Tetragonal CuCdHgAlSe4 from first principles

CuCdHgAlSe4 was built from CuHg2AlSe4 (I-4) by replacing 50% of the Hg by Cd in an ordered pattern.

VASP relaxed the cell in r2SCAN, with PBE PAW potentials (Al, Cu, Se, Cd, Hg), a 500 eV cutoff, Gaussian smearing of 0.02 eV. A copy was also relaxed with the hybrid HSE06 (VASP) and PBEsol (Quantum ESPRESSO).

Computing times, on virtual CPUs of a shared Intel Xeon server
Method | k-points | One run
r2SCAN (VASP) | 6×6×6 | not given
r2SCAN (GPAW) | 6×6×6 | 10 min on 8 CPUs
PBEsol (Quantum ESPRESSO) | 6×6×6 | not given
TM (VASP) | 6×6×6 | not given
SCAN (GPAW) | 6×6×6 | 4.2 min on 6 CPUs
B3PW91 (VASP) | 3×3×3 | not given
HSE06 (VASP) | 3×3×3 | not given
One run is the wall time to compute the 8-atom cell from scratch, at fixed geometry with those k-points, plus any analysis of its bands, orbitals and charges, which differs between methods. Semilocal runs correct the energies, forces and stresses of B3PW91 (VASP) and HSE06 (VASP) for a coarse k-mesh, and a single run's time leaves them out.

Spin-orbit coupling is left out of the properties listed below, though the crystal holds Hg. The HSE06 k-mesh is coarse, which can put its gap about 0.05 eV off.

The crystal is tetragonal (I-4). Its primitive cell in POSCAR format:
CuCdHgAlSe4
1.0
-2.9493 2.9493 5.7786
2.9493 -2.9493 5.7786
2.9493 2.9493 -5.7786
Al Cu Se Cd Hg
1 1 4 1 1
Direct
0.75 0.25 0.5
0 0 0
0.6648 0.1303 0.0428
0.8697 0.9126 0.5346
0.0874 0.622 0.9572
0.378 0.3352 0.4654
0.5 0.5 0
0.25 0.75 0.5

Al has 4 Se at 2.40 Å; Cd has 4 Se at 2.66 Å; Cu has 4 Se at 2.42 Å.

At 0 K, PBEsol finds no imaginary vibration at the zone centre.

Property | Method and value
Band gap (eV) | r2SCAN gives 0.44, HSE06 gives 1.21, PBEsol gives 0.06
Formation energy (eV/atom) | r2SCAN gives −0.628, HSE06 gives −0.671, PBEsol gives −0.484
Volume per atom (Å³) | r2SCAN gives 25.13, HSE06 gives 25.24, PBEsol gives 24.62
Bulk modulus (GPa) | r2SCAN gives 60, PBEsol gives 61
Harmonic-mean electron mass (m_e) | r2SCAN gives 0.070, HSE06 gives 0.112
Harmonic-mean hole mass (m_e) | r2SCAN gives 0.21, HSE06 gives 0.32

In r2SCAN the gap is direct; the valence edge is mainly Cu d and Se p; the conduction edge is mainly Se s and Hg s.